Relaxed structures: MgPd3Au12

In MgPd3Au12, one Pd atom in 6 (site 2 of 2) was replaced by Cu, Zn or Pt. All runs used one cell of 32 atoms, in which the atoms and the lattice relaxed.

MgPd3Au12 (P4/mmm), relaxed in r2SCAN (our DFT code):
{"group": "P4/mmm", "cell": {"a": 4.074, "c": 16.313}, "sites": [["Au", "1c", 0.5, 0.5, 0], ["Au", "1d", 0.5, 0.5, 0.5], ["Au", "2h", 0.5, 0.5, 0.251], ["Au", "4i", 0, 0.5, 0.1259], ["Au", "4i", 0, 0.5, 0.3757], ["Mg", "1a", 0, 0, 0], ["Pd", "1b", 0, 0, 0.5], ["Pd", "2g", 0, 0, 0.2514]]}

MgPd3Au12 (P4/mmm), relaxed in PBEsol (our DFT code):
{"group": "P4/mmm", "cell": {"a": 4.041, "c": 16.128}, "sites": [["Au", "1c", 0.5, 0.5, 0], ["Au", "1d", 0.5, 0.5, 0.5], ["Au", "2h", 0.5, 0.5, 0.2514], ["Au", "4i", 0, 0.5, 0.1265], ["Au", "4i", 0, 0.5, 0.3759], ["Mg", "1a", 0, 0, 0], ["Pd", "1b", 0, 0, 0.5], ["Pd", "2g", 0, 0, 0.2519]]}

MgPd3Au12 (P4/mmm), relaxed in optPBE-vdW (VASP):
{"group": "P4/mmm", "cell": {"a": 4.128, "c": 16.523}, "sites": [["Au", "1c", 0.5, 0.5, 0], ["Au", "1d", 0.5, 0.5, 0.5], ["Au", "2h", 0.5, 0.5, 0.2509], ["Au", "4i", 0, 0.5, 0.1256], ["Au", "4i", 0, 0.5, 0.3756], ["Mg", "1a", 0, 0, 0], ["Pd", "1b", 0, 0, 0.5], ["Pd", "2g", 0, 0, 0.2512]]}

Cu substituting for Pd (site 2 of 2) in MgPd3Au12 (P4/mmm), 1 in 6, relaxed in r2SCAN (our DFT code):
{"group": "I4mm", "cell": {"a": 5.758, "c": 32.515}, "sites": [["Au", "4b", 0, 0.5, 0.0005], ["Au", "4b", 0, 0.5, 0.1255], ["Au", "4b", 0, 0.5, 0.2494], ["Au", "4b", 0, 0.5, 0.3745], ["Au", "8c", 0.2476, 0.2476, 0.0638], ["Au", "8c", 0.248, 0.248, 0.1869], ["Au", "8c", 0.2498, 0.2498, 0.8119], ["Au", "8c", 0.2499, 0.2499, 0.4373], ["Cu", "2a", 0, 0, 0.127], ["Mg", "2a", 0, 0, 0], ["Mg", "2a", 0, 0, 0.5005], ["Pd", "2a", 0, 0, 0.2495], ["Pd", "2a", 0, 0, 0.3741], ["Pd", "2a", 0, 0, 0.6258], ["Pd", "2a", 0, 0, 0.7492], ["Pd", "2a", 0, 0, 0.8743]]}

Cu substituting for Pd (site 2 of 2) in MgPd3Au12 (P4/mmm), 1 in 6, relaxed in PBEsol (our DFT code):
{"group": "I4mm", "cell": {"a": 5.706, "c": 32.208}, "sites": [["Au", "4b", 0, 0.5, 0.0005], ["Au", "4b", 0, 0.5, 0.1257], ["Au", "4b", 0, 0.5, 0.2495], ["Au", "4b", 0, 0.5, 0.3743], ["Au", "8c", 0.2478, 0.2478, 0.064], ["Au", "8c", 0.2481, 0.2481, 0.1871], ["Au", "8c", 0.2498, 0.2498, 0.8118], ["Au", "8c", 0.2499, 0.2499, 0.437], ["Cu", "2a", 0, 0, 0.1269], ["Mg", "2a", 0, 0, 0.5005], ["Mg", "2a", 0, 0, 0], ["Pd", "2a", 0, 0, 0.2496], ["Pd", "2a", 0, 0, 0.3739], ["Pd", "2a", 0, 0, 0.6261], ["Pd", "2a", 0, 0, 0.7493], ["Pd", "2a", 0, 0, 0.874]]}

Cu substituting for Pd (site 2 of 2) in MgPd3Au12 (P4/mmm), 1 in 6, relaxed in optPBE-vdW (VASP):
{"group": "I4mm", "cell": {"a": 5.837, "c": 32.925}, "sites": [["Au", "4b", 0, 0.5, 0.0005], ["Au", "4b", 0, 0.5, 0.1255], ["Au", "4b", 0, 0.5, 0.2495], ["Au", "4b", 0, 0.5, 0.3745], ["Au", "8c", 0.2478, 0.2478, 0.0636], ["Au", "8c", 0.2483, 0.2483, 0.187], ["Au", "8c", 0.2499, 0.2499, 0.8119], ["Au", "8c", 0.2499, 0.2499, 0.4374], ["Cu", "2a", 0, 0, 0.1269], ["Mg", "2a", 0, 0, 0.5004], ["Mg", "2a", 0, 0, 0.9999], ["Pd", "2a", 0, 0, 0.2495], ["Pd", "2a", 0, 0, 0.3742], ["Pd", "2a", 0, 0, 0.6257], ["Pd", "2a", 0, 0, 0.7493], ["Pd", "2a", 0, 0, 0.8743]]}

Zn substituting for Pd (site 2 of 2) in MgPd3Au12 (P4/mmm), 1 in 6, relaxed in r2SCAN (our DFT code):
{"group": "I4mm", "cell": {"a": 5.776, "c": 32.424}, "sites": [["Au", "4b", 0, 0.5, 0.0001], ["Au", "4b", 0, 0.5, 0.1255], ["Au", "4b", 0, 0.5, 0.2498], ["Au", "4b", 0, 0.5, 0.3745], ["Au", "8c", 0.2478, 0.2478, 0.0633], ["Au", "8c", 0.2487, 0.2487, 0.1874], ["Au", "8c", 0.2499, 0.2499, 0.8121], ["Au", "8c", 0.25, 0.25, 0.4371], ["Mg", "2a", 0, 0, 0.5], ["Mg", "2a", 0, 0, 0.9996], ["Pd", "2a", 0, 0, 0.2498], ["Pd", "2a", 0, 0, 0.3741], ["Pd", "2a", 0, 0, 0.6258], ["Pd", "2a", 0, 0, 0.7496], ["Pd", "2a", 0, 0, 0.8742], ["Zn", "2a", 0, 0, 0.1277]]}

Zn substituting for Pd (site 2 of 2) in MgPd3Au12 (P4/mmm), 1 in 6, relaxed in PBEsol (our DFT code):
{"group": "I4mm", "cell": {"a": 5.716, "c": 32.219}, "sites": [["Au", "4b", 0, 0.5, 0.0001], ["Au", "4b", 0, 0.5, 0.1256], ["Au", "4b", 0, 0.5, 0.2498], ["Au", "4b", 0, 0.5, 0.3744], ["Au", "8c", 0.2482, 0.2482, 0.0635], ["Au", "8c", 0.2489, 0.2489, 0.1876], ["Au", "8c", 0.2499, 0.2499, 0.4368], ["Au", "8c", 0.2499, 0.2499, 0.812], ["Mg", "2a", 0, 0, 0.4999], ["Mg", "2a", 0, 0, 0.9996], ["Pd", "2a", 0, 0, 0.2498], ["Pd", "2a", 0, 0, 0.3739], ["Pd", "2a", 0, 0, 0.6261], ["Pd", "2a", 0, 0, 0.7497], ["Pd", "2a", 0, 0, 0.874], ["Zn", "2a", 0, 0, 0.1276]]}

Zn substituting for Pd (site 2 of 2) in MgPd3Au12 (P4/mmm), 1 in 6, relaxed in optPBE-vdW (VASP):
{"group": "I4mm", "cell": {"a": 5.856, "c": 32.841}, "sites": [["Au", "4b", 0, 0.5, 0.1254], ["Au", "4b", 0, 0.5, 0.2499], ["Au", "4b", 0, 0.5, 0.3745], ["Au", "4b", 0, 0.5, 0.5], ["Au", "8c", 0.2482, 0.2482, 0.063], ["Au", "8c", 0.2492, 0.2492, 0.1876], ["Au", "8c", 0.25, 0.25, 0.4372], ["Au", "8c", 0.25, 0.25, 0.8121], ["Mg", "2a", 0, 0, 0.4998], ["Mg", "2a", 0, 0, 0.9995], ["Pd", "2a", 0, 0, 0.2498], ["Pd", "2a", 0, 0, 0.3742], ["Pd", "2a", 0, 0, 0.6257], ["Pd", "2a", 0, 0, 0.7498], ["Pd", "2a", 0, 0, 0.8742], ["Zn", "2a", 0, 0, 0.1278]]}

Pt substituting for Pd (site 2 of 2) in MgPd3Au12 (P4/mmm), 1 in 6, relaxed in r2SCAN (our DFT code):
{"group": "I4mm", "cell": {"a": 5.763, "c": 32.636}, "sites": [["Au", "4b", 0, 0.5, 0.1255], ["Au", "4b", 0, 0.5, 0.2501], ["Au", "4b", 0, 0.5, 0.3745], ["Au", "4b", 0, 0.5, 0.4999], ["Au", "8c", 0.2497, 0.2497, 0.8122], ["Au", "8c", 0.2499, 0.2499, 0.688], ["Au", "8c", 0.2499, 0.2499, 0.437], ["Au", "8c", 0.25, 0.25, 0.5628], ["Mg", "2a", 0, 0, 0.5002], ["Mg", "2a", 0, 0, 0.9998], ["Pd", "2a", 0, 0, 0.2504], ["Pd", "2a", 0, 0, 0.3743], ["Pd", "2a", 0, 0, 0.6256], ["Pd", "2a", 0, 0, 0.7497], ["Pd", "2a", 0, 0, 0.8744], ["Pt", "2a", 0, 0, 0.1258]]}

Pt substituting for Pd (site 2 of 2) in MgPd3Au12 (P4/mmm), 1 in 6, relaxed in PBEsol (our DFT code):
{"group": "I4mm", "cell": {"a": 5.716, "c": 32.281}, "sites": [["Au", "4b", 0, 0.5, 0.1257], ["Au", "4b", 0, 0.5, 0.2502], ["Au", "4b", 0, 0.5, 0.3743], ["Au", "4b", 0, 0.5, 0.4999], ["Au", "8c", 0.2498, 0.2498, 0.6881], ["Au", "8c", 0.2498, 0.2498, 0.8121], ["Au", "8c", 0.2499, 0.2499, 0.5631], ["Au", "8c", 0.2499, 0.2499, 0.4367], ["Mg", "2a", 0, 0, 0.5], ["Mg", "2a", 0, 0, 0.9998], ["Pd", "2a", 0, 0, 0.2503], ["Pd", "2a", 0, 0, 0.3741], ["Pd", "2a", 0, 0, 0.6259], ["Pd", "2a", 0, 0, 0.7498], ["Pd", "2a", 0, 0, 0.8741], ["Pt", "2a", 0, 0, 0.126]]}

Pt substituting for Pd (site 2 of 2) in MgPd3Au12 (P4/mmm), 1 in 6, relaxed in optPBE-vdW (VASP):
{"group": "I4mm", "cell": {"a": 5.84, "c": 33.057}, "sites": [["Au", "4b", 0, 0.5, 0.1254], ["Au", "4b", 0, 0.5, 0.2501], ["Au", "4b", 0, 0.5, 0.3745], ["Au", "4b", 0, 0.5, 0.4999], ["Au", "8c", 0.2498, 0.2498, 0.8122], ["Au", "8c", 0.2499, 0.2499, 0.6879], ["Au", "8c", 0.2499, 0.2499, 0.4371], ["Au", "8c", 0.2499, 0.2499, 0.5627], ["Mg", "2a", 0, 0, 0.5001], ["Mg", "2a", 0, 0, 0.9998], ["Pd", "2a", 0, 0, 0.2503], ["Pd", "2a", 0, 0, 0.3744], ["Pd", "2a", 0, 0, 0.6255], ["Pd", "2a", 0, 0, 0.7497], ["Pd", "2a", 0, 0, 0.8745], ["Pt", "2a", 0, 0, 0.1257]]}
